Orthorhombic ZrTiW2N2 from first principles

The starting structure is that of Ti2N (P4_2/mnm), with 1/2 of the Ti replaced by W and 1/4 of the Ti replaced by Zr in one ordered arrangement.

How was it computed?
VASP relaxed the cell in PBE, with PBE PAW potentials (N, Ti_sv, Zr_sv, W_sv), a 520 eV cutoff, Gaussian smearing of 0.1 eV. A copy was also relaxed with the machine-learned potential PET-MAD-S 1.6.

Computing times, on virtual CPUs of a shared server
Method | k-points | One run
PBE (VASP) | 13×8×8 | 4.3 min on 1 CPU
r2SCAN (VASP) | 13×8×8 | 5.5 min on 2 CPUs
PET-MAD-S 1.6 | n/a | under 1 s on 1 CPU
One run is the wall time to compute the 6-atom cell from scratch, at fixed geometry with those k-points, plus any analysis of its bands, orbitals and charges, which differs between methods.

The density of states is a broadened average over interpolated bands, and can be 20% or more from the value at the Fermi level itself. A review of the runs doubts the density of states and formation energy, as the cell's symmetry or starting geometry may have kept it from a lower structure.

Where are the atoms?
Orthorhombic, Amm2 (No. 38), with a = 3.050 Å, b = 7.045 Å, c = 7.447 Å
N 2b (1/2, 0, 0.486), 2a (0, 0, 0.016)
Ti 2a (0, 0, 0.289)
Zr 2a (0, 0, 0.714)
W 4e (1/2, 0.287, 0.498)

What does the calculation predict?
Property | Method and value
Formation energy (eV/atom) | PBE gives −0.654, PET-MAD-S 1.6 gives −0.804
Volume per atom (Å³) | PBE gives 13.33, PET-MAD-S 1.6 gives 13.05
Density of states at E_F (states/eV per atom) | PBE gives 0.69

It has no band gap in PBE, and the states at the Fermi level are mainly W d and Ti d.

What is known of its stability?
At 0 K, PET-MAD-S 1.6 finds it unstable, with imaginary vibration at the zone centre (down to 67i cm⁻¹).